Computed properties of CoNi4Cu3 (Cmm2)

The starting structure is that of Cu (Fm-3m), with 1/2 of the Cu replaced by Ni and 1/8 of the Cu replaced by Co in one ordered arrangement.

Method
We optimised the atoms and lattice with plane-wave PBEsol in VASP, keeping the symmetry. We then ran MVS (VASP) on the result. For comparison we relaxed it with the machine-learned potential PET-OMat-S.

Computing times, on virtual CPUs of a shared Intel Xeon server
Method | k-points | One run
PBEsol (VASP) | 9×9×8 | not given
MVS (VASP) | 9×9×8 | not given
r2SCAN (VASP) | 9×9×8 | not given
PET-OMat-S | n/a | under 1 s on 1 CPU
PBEsol+DMFT (w2dynamics) | 10×10×8 | 12 min on 16 CPUs
One run is the wall time to compute the 8-atom cell from scratch, at fixed geometry with those k-points, plus any analysis of its bands, orbitals and charges, which differs between methods. DMFT's k-points and times are for primitive cells, which can have fewer atoms, and one run covers its bands and all the iterations of its loop.

MVS is the meta-GGA “made very simple”, a forerunner of SCAN. Bulk CoNi4Cu3 was computed with parallel spins. At its relaxed geometry under PBEsol, one antiparallel start ends within 15 meV per magnetic atom, so the true order is left open.

Structure
The crystal is orthorhombic (Cmm2). Its primitive cell in JSON:
{"lattice_angstrom": [[2.4684, -3.5155, 0.0], [2.4684, 3.5155, 0.0], [0.0, 0.0, 4.9377]], "species": ["Co", "Ni", "Ni", "Ni", "Ni", "Cu", "Cu", "Cu"], "fractional": [[0.0, 0.0, 0.7603], [0.0, 0.5, 0.9938], [0.5, 0.5, 0.7552], [0.5, 0.0, 0.9938], [0.0, 0.0, 0.2499], [0.5, 0.5, 0.2487], [0.0, 0.5, 0.4991], [0.5, 0.0, 0.4991]]}

Properties
Method | Formation energy (eV/atom) | Spin moment per atom (μB) | Volume per atom (Å³) | Bulk modulus (GPa)
PBEsol | 0.054 | 0.41 | 10.71 | n/a
PET-OMat-S | 0.050 | n/a | 11.11 | 180
MVS | n/a | 0.55 | n/a | n/a

It has no band gap in PBEsol, and the states at the Fermi level are mainly Ni d and Co d. Dynamical mean-field theory (PBEsol+DMFT in w2dynamics; U = 7.3 eV and J = 0.88 eV on Co d; U = 8.5 eV and J = 0.93 eV on Ni d) describes the paramagnet at 600 K. Such results depend on U and J. The paramagnet is a metal whose quasiparticles are damped, so its mass enhancement is rough. It has a mass enhancement of 3.1 and unscreened d moments of up to 1.4 μB.

Stability
At 0 K, PET-OMat-S finds no imaginary vibration in a supercell of 64 atoms. In PBEsol it is unstable against its elements.